Monoclinic Sc2Cu4Ni2Ge from first principles

This crystal was derived from Sc2Ni6Ge (C2/m) by replacing 66.7% of the Ni by Cu in an ordered pattern.

Method
We optimised the atoms and lattice with plane-wave r2SCAN in VASP, keeping the symmetry. We then ran OFR2 (VASP) on the result. For comparison we relaxed it with PBEsol (GPAW) and the machine-learned potential SevenNet-0.

Computing times, on virtual CPUs of a shared Intel Xeon server
Method | k-points | One run
r2SCAN (VASP) | 8×8×6 | not given
r2SCAN (GPAW) | 8×8×6 | 28 min on 8 CPUs
PBEsol (GPAW) | 8×8×6 | 11 min on 8 CPUs
OFR2 (VASP) | 8×8×6 | not given
SevenNet-0 | n/a | under 1 s on 1 CPU
One run is the wall time to compute the 9-atom cell from scratch, at fixed geometry with those k-points, plus any analysis of its bands, orbitals and charges, which differs between methods.

The properties listed below are for a state with no moment on Ni. OFR2 is an orbital-free form of r2SCAN, made for metals, which takes the density's Laplacian in place of the kinetic energy density. The density of states is a broadened average over interpolated bands, and can be 20% or more from the value at the Fermi level itself.

Properties
Property | r2SCAN | PBEsol | SevenNet-0 | OFR2
Formation energy (eV/atom) | −0.332 | −0.353 | −0.362 | n/a
Volume per atom (Å³) | 13.90 | 13.71 | 14.14 | n/a
Bulk modulus (GPa) | n/a | n/a | 117 | n/a
Density of states within 0.4 eV of E_F (states/eV per atom) | 0.48 | 0.52 | n/a | 0.52

It has no band gap in r2SCAN.

Stability
At 0 K, SevenNet-0 finds no imaginary vibration in a supercell of 72 atoms. Its r2SCAN energy of mixing from Sc2Ni6Ge and Sc2Cu6Ge in the C2/m structure is −21 meV/atom.

Structure
The crystal is monoclinic (C2/m). Its primitive cell in POSCAR format:
Sc2Cu4Ni2Ge
1.0
4.3026 -2.541 0.1226
4.3026 2.541 0.1226
-1.0895 0 5.6903
Sc Ni Cu Ge
2 2 4 1
Direct
0.3404 0.3404 0.1422
0.6596 0.6596 0.8578
0.1495 0.1495 0.7088
0.8505 0.8505 0.2912
0.8515 0.3752 0.3623
0.1485 0.6248 0.6377
0.6248 0.1485 0.6377
0.3752 0.8515 0.3623
0 0 0